Hexagonal Li6CoBi2 from first principles

The starting structure is that of Hf6CoBi2 (P-62m), with Hf replaced by Li.

PBEsol: plane-wave DFT (VASP), gave the structure
PET-OMat-S: machine-learned potential, relaxed for itself

Computing times, on virtual CPUs of a shared server
Method | k-points | Work | Runs | Total CPU time
PBEsol (VASP) | 4×4×10 | 6 cells of 9 atoms, relaxed | 50 | 2.6 h
PET-OMat-S | n/a | 6 cells of 9 atoms, relaxed, some with phonons and elastic constants | 145 | 0.9 min
This crystal was computed as one of a series. A total includes any relaxation, mostly from another method's geometry, and further runs for band edges, spin states, other properties or references, whose cells and meshes can differ.

A machine-learned potential finds that this structure, once disturbed, distorts and gains at least 43 meV per atom. The density of states is a broadened average over interpolated bands, and can be 20% or more from the value at the Fermi level itself. Bulk Li6CoBi2 was computed with parallel spins. At its relaxed geometry under PBEsol, one antiparallel start ends about 90 meV per magnetic atom higher, and no other order was tried.

data_Li6CoBi2
_symmetry_space_group_name_H-M 'P-62m'
_symmetry_Int_Tables_number 189
_cell_length_a 7.905
_cell_length_b 7.905
_cell_length_c 3.086
_cell_angle_alpha 90
_cell_angle_beta 90
_cell_angle_gamma 120
loop_
_atom_site_label
_atom_site_fract_x
_atom_site_fract_y
_atom_site_fract_z
Li1 0 0.6498 0.5
Li2 0 0.2709 0
Co1 0 0 0.5
Bi1 0.3333 0.6667 0

Formation energy (eV/atom): PBEsol gives −0.080, PET-OMat-S gives −0.100
Spin moment per atom (μB): PBEsol gives 0.10
Volume per atom (Å³): PBEsol gives 18.55, PET-OMat-S gives 19.52
Bulk modulus (GPa): PET-OMat-S gives 25
Density of states at E_F (states/eV per atom): PBEsol gives 0.64

It has no band gap in PBEsol, and the states at the Fermi level are mainly Co d. With 6×6×13 k-points in place of 4×4×10, PBEsol gives a density of states at E_F of 0.73 states/eV per atom.

At 0 K, PET-OMat-S finds it unstable, with imaginary vibration in a supercell of 36 atoms (down to 134i cm⁻¹).